Relaxed structures: SrPtAs2

In SrPtAs2, every As atom was replaced by P, Sb or Bi. Each began in the structure of SrPtAs2, and the atoms and the lattice relaxed within its symmetry.

SrPtAs2 (P2/m), relaxed in optB88-vdW (VASP):
{"group": "P2/m", "cell": {"a": 4.815, "b": 4.069, "c": 4.971, "beta": 101.65}, "sites": [["As", "2n", 0.2552, 0.5, 0.648], ["Pt", "1g", 0.5, 0, 0.5], ["Sr", "1a", 0, 0, 0]]}

SrPtAs2 (P2/m), relaxed in r2SCAN (our DFT code):
{"group": "P2/m", "cell": {"a": 4.809, "b": 4.028, "c": 4.962, "beta": 100.35}, "sites": [["As", "2n", 0.2499, 0.5, 0.6355], ["Pt", "1g", 0.5, 0, 0.5], ["Sr", "1a", 0, 0, 0]]}

SrPtAs2 (P2/m), relaxed in OFR2 (VASP):
{"group": "P2/m", "cell": {"a": 4.77, "b": 4.017, "c": 4.913, "beta": 100.66}, "sites": [["As", "2n", 0.2518, 0.5, 0.6406], ["Pt", "1g", 0.5, 0, 0.5], ["Sr", "1a", 0, 0, 0]]}

SrPtAs2 (P2/m), relaxed in HSE06 (our DFT code):
{"group": "P2/m", "cell": {"a": 4.812, "b": 4.013, "c": 4.974, "beta": 99.9}, "sites": [["As", "2n", 0.2477, 0.5, 0.6324], ["Pt", "1g", 0.5, 0, 0.5], ["Sr", "1a", 0, 0, 0]]}

SrPtAs2 (P2/m), relaxed in HISS (our DFT code):
{"group": "P2/m", "cell": {"a": 4.813, "b": 3.987, "c": 4.98, "beta": 99.68}, "sites": [["As", "2n", 0.2452, 0.5, 0.6296], ["Pt", "1g", 0.5, 0, 0.5], ["Sr", "1a", 0, 0, 0]]}

SrPtP2 (P2/m), relaxed in optB88-vdW (VASP):
{"group": "P2/m", "cell": {"a": 4.572, "b": 3.923, "c": 4.925, "beta": 97.8}, "sites": [["P", "2n", 0.2328, 0.5, 0.6172], ["Pt", "1g", 0.5, 0, 0.5], ["Sr", "1a", 0, 0, 0]]}

SrPtP2 (P2/m), relaxed in r2SCAN (our DFT code):
{"group": "P2/m", "cell": {"a": 4.56, "b": 3.895, "c": 4.925, "beta": 96.7}, "sites": [["P", "2n", 0.2317, 0.5, 0.6082], ["Pt", "1g", 0.5, 0, 0.5], ["Sr", "1a", 0, 0, 0]]}

SrPtP2 (P2/m), relaxed in OFR2 (VASP):
{"group": "P2/m", "cell": {"a": 4.538, "b": 3.887, "c": 4.88, "beta": 97.03}, "sites": [["P", "2n", 0.2327, 0.5, 0.6125], ["Pt", "1g", 0.5, 0, 0.5], ["Sr", "1a", 0, 0, 0]]}

SrPtP2 (P2/m), relaxed in HSE06 (our DFT code):
{"group": "P2/m", "cell": {"a": 4.566, "b": 3.879, "c": 4.929, "beta": 96.07}, "sites": [["P", "2n", 0.2301, 0.5, 0.6057], ["Pt", "1g", 0.5, 0, 0.5], ["Sr", "1a", 0, 0, 0]]}

SrPtP2 (P2/m), relaxed in HISS (our DFT code):
{"group": "P2/m", "cell": {"a": 4.571, "b": 3.857, "c": 4.923, "beta": 96.01}, "sites": [["P", "2n", 0.2285, 0.5, 0.6037], ["Pt", "1g", 0.5, 0, 0.5], ["Sr", "1a", 0, 0, 0]]}

SrPtSb2 (started in Cmmm), relaxed in optB88-vdW (VASP):
{"group": "P2/m", "cell": {"a": 5.222, "b": 4.265, "c": 5.229, "beta": 107.35}, "sites": [["Pt", "1g", 0.5, 0, 0.5], ["Sb", "2n", 0.3028, 0.5, 0.6958], ["Sr", "1a", 0, 0, 0]]}

SrPtSb2 (started in Cmmm), relaxed in r2SCAN (our DFT code):
{"group": "P2/m", "cell": {"a": 5.206, "b": 4.233, "c": 5.211, "beta": 107.26}, "sites": [["Pt", "1g", 0.5, 0, 0.5], ["Sb", "2n", 0.3045, 0.5, 0.6926], ["Sr", "1a", 0, 0, 0]]}

SrPtSb2 (Cmmm), relaxed in OFR2 (VASP):
{"group": "Cmmm", "cell": {"a": 6.121, "b": 8.311, "c": 4.208}, "sites": [["Pt", "2b", 0, 0.5, 0], ["Sb", "4j", 0, 0.3047, 0.5], ["Sr", "2a", 0, 0, 0]]}

SrPtBi2 (Cmmm), unstable to distortion according to a learned potential, relaxed in optB88-vdW (VASP):
{"group": "Cmmm", "cell": {"a": 6.244, "b": 8.836, "c": 4.384}, "sites": [["Bi", "4j", 0, 0.3043, 0.5], ["Pt", "2b", 0, 0.5, 0], ["Sr", "2a", 0, 0, 0]]}

SrPtBi2 (Cmmm), unstable to distortion according to a learned potential, relaxed in r2SCAN (our DFT code):
{"group": "Cmmm", "cell": {"a": 6.241, "b": 8.83, "c": 4.334}, "sites": [["Bi", "4j", 0, 0.3063, 0.5], ["Pt", "2b", 0, 0.5, 0], ["Sr", "2a", 0, 0, 0]]}

SrPtBi2 (Cmmm), unstable to distortion according to a learned potential, relaxed in OFR2 (VASP):
{"group": "Cmmm", "cell": {"a": 6.18, "b": 8.73, "c": 4.308}, "sites": [["Bi", "4j", 0, 0.3052, 0.5], ["Pt", "2b", 0, 0.5, 0], ["Sr", "2a", 0, 0, 0]]}

SrPtBi2 (Cmmm), unstable to distortion according to a learned potential, relaxed in HSE06 (our DFT code):
{"group": "Cmmm", "cell": {"a": 6.23, "b": 8.773, "c": 4.334}, "sites": [["Bi", "4j", 0, 0.3072, 0.5], ["Pt", "2b", 0, 0.5, 0], ["Sr", "2a", 0, 0, 0]]}

SrPtBi2 (Cmmm), unstable to distortion according to a learned potential, relaxed in HISS (our DFT code):
{"group": "Cmmm", "cell": {"a": 6.239, "b": 8.765, "c": 4.303}, "sites": [["Bi", "4j", 0, 0.3069, 0.5], ["Pt", "2b", 0, 0.5, 0], ["Sr", "2a", 0, 0, 0]]}

SrPtP2 (P2/m), held on the lattice of SrPtAs2, relaxed in PBEsol (our DFT code):
{"group": "P2/m", "cell": {"a": 4.736, "b": 4.031, "c": 4.877, "beta": 100.64}, "sites": [["P", "2n", 0.2427, 0.5, 0.6052], ["Pt", "1g", 0.5, 0, 0.5], ["Sr", "1a", 0, 0, 0]]}

SrPtP2 (P2/m), held on the lattice of SrPtAs2, relaxed in optB88-vdW (VASP):
{"group": "P2/m", "cell": {"a": 4.815, "b": 4.069, "c": 4.971, "beta": 101.65}, "sites": [["P", "2n", 0.24, 0.5, 0.6132], ["Pt", "1g", 0.5, 0, 0.5], ["Sr", "1a", 0, 0, 0]]}

SrPtP2 (P2/m), held on the lattice of SrPtAs2, relaxed in r2SCAN (our DFT code):
{"group": "P2/m", "cell": {"a": 4.81, "b": 4.028, "c": 4.962, "beta": 100.35}, "sites": [["P", "2n", 0.238, 0.5, 0.6028], ["Pt", "1g", 0.5, 0, 0.5], ["Sr", "1a", 0, 0, 0]]}

SrPtP2 (P2/m), held on the lattice of SrPtAs2, relaxed in OFR2 (VASP):
{"group": "P2/m", "cell": {"a": 4.77, "b": 4.017, "c": 4.913, "beta": 100.65}, "sites": [["P", "2n", 0.2398, 0.5, 0.6077], ["Pt", "1g", 0.5, 0, 0.5], ["Sr", "1a", 0, 0, 0]]}

SrPtP2 (P2/m), held on the lattice of SrPtAs2, relaxed in HSE06 (our DFT code):
{"group": "P2/m", "cell": {"a": 4.811, "b": 4.013, "c": 4.974, "beta": 99.89}, "sites": [["P", "2n", 0.2369, 0.5, 0.6003], ["Pt", "1g", 0.5, 0, 0.5], ["Sr", "1a", 0, 0, 0]]}

SrPtP2 (P2/m), held on the lattice of SrPtAs2, relaxed in HISS (our DFT code):
{"group": "P2/m", "cell": {"a": 4.812, "b": 3.986, "c": 4.98, "beta": 99.69}, "sites": [["P", "2n", 0.2343, 0.5, 0.5979], ["Pt", "1g", 0.5, 0, 0.5], ["Sr", "1a", 0, 0, 0]]}
